Crystal record: HfNi2SiP (I4mm)

HfNi2SiP was built from ScNi2SiP (I4mm) by replacing Sc by Hf.

Method
The geometry is from r2SCAN (our DFT code, 500 eV cutoff) under symmetry constraints. Values from the hybrid HSE06 (our DFT code) follow a separate relaxation.

Computing times, on virtual CPUs of a shared AMD EPYC server
Method | k-points | One run
r2SCAN (our DFT code) | 10×10×10 | 59 s on 1 CPU
r2SCAN-L (VASP) | 10×10×10 | not given
r2SCAN+rVV10 (our DFT code) | 10×10×10 | 40 s on 1 CPU
HSE06 (our DFT code) | 8×8×8 | 53 s on 4 CPUs
HISS (our DFT code) | 8×8×8 | 51 s on 4 CPUs
PBEsol+DMFT (w2dynamics) | 14×14×14 | not given
One run is the wall time to compute the 5-atom cell from scratch, at fixed geometry with those k-points, plus any analysis of its bands, orbitals and charges, which differs between methods. DMFT's k-points and times are for primitive cells, which can have fewer atoms, and one run covers its bands and all the iterations of its loop.

The properties listed below are for a state with no moment on Ni. The formation energy's elemental references include orthorhombic P. The plasma energy is the unscreened one, from the bands' slopes on the Fermi surface, which was sampled on a fine grid of its own, and not on the k-mesh. It is not the plasmon's energy, which is shifted by transitions between bands. Among metals that have been measured, Drude fits to optical data mostly come within 10% of such values for simple and noble metals. They are up to about 40% lower for transition metals and their compounds, and lower still for strongly correlated ones. The mean over directions is a root mean square. Spin-orbit coupling can matter with Hf: in tests on metals with 5d elements, it lowered the plasma energy by 5% typically and 17% at most. The resistivity is only the part that phonons cause in a perfect, ordered crystal, by the Boltzmann equation with harmonic phonons and no thermal expansion. In tests, half of 74 compounds measured 1.1 to 2 times r2SCAN's value, or 1.2 to 2.1 times PBEsol's, in part from their defects. A quarter measured more, carbides often several times as much, and a few about a third less than was computed. Spin-orbit coupling is left out, and can matter with Hf: in tests with Ta, W, Re, Ir and Pt, leaving it out put the resistivity 4 to 36% low. The mean over directions is the inverse of the mean conductivity, and is near a polycrystal's value. HSE06 tends to make a metal's bands too wide and its moments too large, so a GGA is often nearer to measurement.

Structure
data_HfNi2SiP
_symmetry_space_group_name_H-M 'I4mm'
_symmetry_Int_Tables_number 107
_cell_length_a 3.701
_cell_length_b 3.701
_cell_length_c 9.479
_cell_angle_alpha 90
_cell_angle_beta 90
_cell_angle_gamma 90
loop_
_atom_site_label
_atom_site_fract_x
_atom_site_fract_y
_atom_site_fract_z
Si1 0 0 0.6206
P1 0 0 0.383
Hf1 0 0 0.0011
Ni1 0 0.5 0.2538

Properties
Formation energy (eV/atom): r2SCAN gives −0.845, HSE06 gives −0.904
Volume per atom (Å³): r2SCAN gives 12.98, HSE06 gives 12.97
Resistivity from phonons at 300 K (mean over directions), in μΩ cm: r2SCAN gives 16.7
Drude plasma energy (mean over directions), in eV: r2SCAN gives 4.21

It has no band gap in r2SCAN, and the states at the Fermi level are mainly Ni d and Hf d. It has none in HSE06 or HISS either. Dynamical mean-field theory (PBEsol+DMFT in w2dynamics; U = 8.5 eV and J = 0.93 eV on Ni d; a static U of 2 eV on P p) describes the paramagnet at 600 K. Such results depend on U and J, and some true Mott insulators stay metals. The paramagnet is a Fermi liquid. It has a mass enhancement of 1.1 and no large unscreened d moment.

Stability
At 0 K, r2SCAN finds no imaginary vibration in a supercell of 320 atoms, though the machine-learned potential SevenNet-l3i5 finds it unstable, with imaginary vibration in a supercell of 40 atoms (down to 29i cm⁻¹).